Relaxed structures: YInGa2O6

One point defect at a time was put into YInGa2O6: In-on-Y antisite; Y-on-In antisite. The perfect cell has 40 atoms. Its lattice was held, and the atoms relaxed.

A neutral In-on-Y antisite in YInGa2O6 (R3), 40-atom cell, relaxed in PBE (VASP):
{"group": "R3", "cell": {"a": 10.812, "c": 14.243}, "sites": [["Ga", "3a", 0, 0, 0.1432], ["Ga", "3a", 0, 0, 0.3528], ["Ga", "9b", 0.1664, 0.3341, 0.6865], ["Ga", "9b", 0.1669, 0.8315, 0.4772], ["In", "3a", 0, 0, 0.645], ["In", "3a", 0, 0, 0.8584], ["In", "9b", 0.0026, 0.5013, 0.6435], ["O", "9b", 0.0008, 0.6626, 0.7481], ["O", "9b", 0.0037, 0.1698, 0.0828], ["O", "9b", 0.0322, 0.3388, 0.5855], ["O", "9b", 0.0325, 0.8382, 0.5847], ["O", "9b", 0.1421, 0.1338, 0.2505], ["O", "9b", 0.1625, 0.0011, 0.7497], ["O", "9b", 0.1643, 0.496, 0.0827], ["O", "9b", 0.1646, 0.6918, 0.5807], ["Y", "9b", 0.0005, 0.4996, 0.8618]]}

A neutral Y-on-In antisite in YInGa2O6 (R3), 40-atom cell, relaxed in PBE (VASP):
{"group": "R3", "cell": {"a": 10.812, "c": 14.243}, "sites": [["Ga", "3a", 0, 0, 0.1435], ["Ga", "3a", 0, 0, 0.3528], ["Ga", "9b", 0.1662, 0.8328, 0.4774], ["Ga", "9b", 0.1671, 0.335, 0.6864], ["In", "9b", 0.1665, 0.3334, 0.9776], ["O", "9b", 0, 0.6647, 0.7478], ["O", "9b", 0.0047, 0.169, 0.0822], ["O", "9b", 0.0313, 0.3378, 0.5859], ["O", "9b", 0.0325, 0.8372, 0.5792], ["O", "9b", 0.1414, 0.1326, 0.2501], ["O", "9b", 0.1607, 0.6918, 0.5852], ["O", "9b", 0.1647, 0.0008, 0.7507], ["O", "9b", 0.166, 0.4957, 0.0821], ["Y", "3a", 0, 0, 0.6423], ["Y", "3a", 0, 0, 0.8649], ["Y", "9b", 0.0032, 0.5017, 0.8609]]}
